Relaxed structures: CaZnAsI

Shear strain was applied to CaZnAsI between [1-100] and [0001]. The strain is the decrease of the right angle between them, in hundredths of a radian. Indices refer to the conventional cell of the ordered crystal (R-3m). Only the atoms relaxed in the strained cells.

CaZnAsI (R-3m), relaxed in r2SCAN+D3(BJ) (VASP):
{"group": "R-3m", "cell": {"a": 4.205, "c": 42.487}, "sites": [["As", "6c", 0, 0, 0.3724], ["Ca", "6c", 0, 0, 0.081], ["I", "6c", 0, 0, 0.2079], ["Zn", "6c", 0, 0, 0.3119]]}

CaZnAsI (R-3m), relaxed in rev-vdW-DF2 (VASP):
{"group": "R-3m", "cell": {"a": 4.233, "c": 42.409}, "sites": [["As", "6c", 0, 0, 0.3732], ["Ca", "6c", 0, 0, 0.0815], ["I", "6c", 0, 0, 0.2075], ["Zn", "6c", 0, 0, 0.3117]]}

CaZnAsI (R-3m), relaxed in LDA (SIESTA):
{"group": "R-3m", "cell": {"a": 4.147, "c": 41.465}, "sites": [["As", "6c", 0, 0, 0.3736], ["Ca", "6c", 0, 0, 0.0815], ["I", "6c", 0, 0, 0.2069], ["Zn", "6c", 0, 0, 0.3121]]}

CaZnAsI (R-3m), +1.8% shear strain between [1-100] and [0001], relaxed in r2SCAN+D3(BJ) (VASP):
{"group": "C2/m", "cell": {"a": 7.284, "b": 4.205, "c": 14.321, "beta": 98.73}, "sites": [["As", "4i", 0.1296, 0.5, 0.8828], ["Ca", "4i", 0.0752, 0, 0.2429], ["I", "4i", 0.2177, 0, 0.6236], ["Zn", "4i", 0.1878, 0.5, 0.0643]]}

CaZnAsI (R-3m), +1.8% shear strain between [1-100] and [0001], relaxed in rev-vdW-DF2 (VASP):
{"group": "C2/m", "cell": {"a": 7.332, "b": 4.233, "c": 14.303, "beta": 98.81}, "sites": [["As", "4i", 0.1279, 0.5, 0.8805], ["Ca", "4i", 0.0767, 0, 0.2444], ["I", "4i", 0.2163, 0, 0.6225], ["Zn", "4i", 0.1886, 0.5, 0.0648]]}

CaZnAsI (R-3m), +1.8% shear strain between [1-100] and [0001], relaxed in LDA (SIESTA):
{"group": "C2/m", "cell": {"a": 7.184, "b": 4.147, "c": 13.989, "beta": 98.82}, "sites": [["As", "4i", 0.1286, 0.5, 0.8793], ["Ca", "4i", 0.0756, 0, 0.2444], ["I", "4i", 0.2168, 0, 0.6208], ["Zn", "4i", 0.1874, 0.5, 0.0637]]}

CaZnAsI (R-3m), +3.6% shear strain between [1-100] and [0001], relaxed in r2SCAN+D3(BJ) (VASP):
{"group": "C2/m", "cell": {"a": 7.285, "b": 4.205, "c": 14.279, "beta": 97.72}, "sites": [["As", "4i", 0.1321, 0.5, 0.8828], ["Ca", "4i", 0.0686, 0, 0.2429], ["I", "4i", 0.2286, 0, 0.6237], ["Zn", "4i", 0.187, 0.5, 0.0643]]}

CaZnAsI (R-3m), +3.6% shear strain between [1-100] and [0001], relaxed in rev-vdW-DF2 (VASP):
{"group": "C2/m", "cell": {"a": 7.333, "b": 4.233, "c": 14.262, "beta": 97.8}, "sites": [["As", "4i", 0.1317, 0.5, 0.8805], ["Ca", "4i", 0.0688, 0, 0.2443], ["I", "4i", 0.2286, 0, 0.6227], ["Zn", "4i", 0.1867, 0.5, 0.0648]]}

CaZnAsI (R-3m), +3.6% shear strain between [1-100] and [0001], relaxed in LDA (SIESTA):
{"group": "C2/m", "cell": {"a": 7.184, "b": 4.147, "c": 13.948, "beta": 97.82}, "sites": [["As", "4i", 0.131, 0.5, 0.8793], ["Ca", "4i", 0.0692, 0, 0.2442], ["I", "4i", 0.2276, 0, 0.6211], ["Zn", "4i", 0.1868, 0.5, 0.0637]]}

CaZnAsI (R-3m), +5.4% shear strain between [1-100] and [0001], relaxed in r2SCAN+D3(BJ) (VASP):
{"group": "C2/m", "cell": {"a": 7.286, "b": 4.205, "c": 14.239, "beta": 96.71}, "sites": [["As", "4i", 0.1365, 0.5, 0.8828], ["Ca", "4i", 0.0596, 0, 0.2427], ["I", "4i", 0.2424, 0, 0.624], ["Zn", "4i", 0.1845, 0.5, 0.0643]]}

CaZnAsI (R-3m), +5.4% shear strain between [1-100] and [0001], relaxed in rev-vdW-DF2 (VASP):
{"group": "C2/m", "cell": {"a": 7.334, "b": 4.233, "c": 14.221, "beta": 96.79}, "sites": [["As", "4i", 0.1363, 0.5, 0.8806], ["Ca", "4i", 0.0599, 0, 0.2441], ["I", "4i", 0.2422, 0, 0.623], ["Zn", "4i", 0.184, 0.5, 0.0648]]}

CaZnAsI (R-3m), +5.4% shear strain between [1-100] and [0001], relaxed in LDA (SIESTA):
{"group": "C2/m", "cell": {"a": 7.186, "b": 4.147, "c": 13.908, "beta": 96.81}, "sites": [["As", "4i", 0.1364, 0.5, 0.8793], ["Ca", "4i", 0.0594, 0, 0.244], ["I", "4i", 0.2421, 0, 0.6214], ["Zn", "4i", 0.1836, 0.5, 0.0637]]}
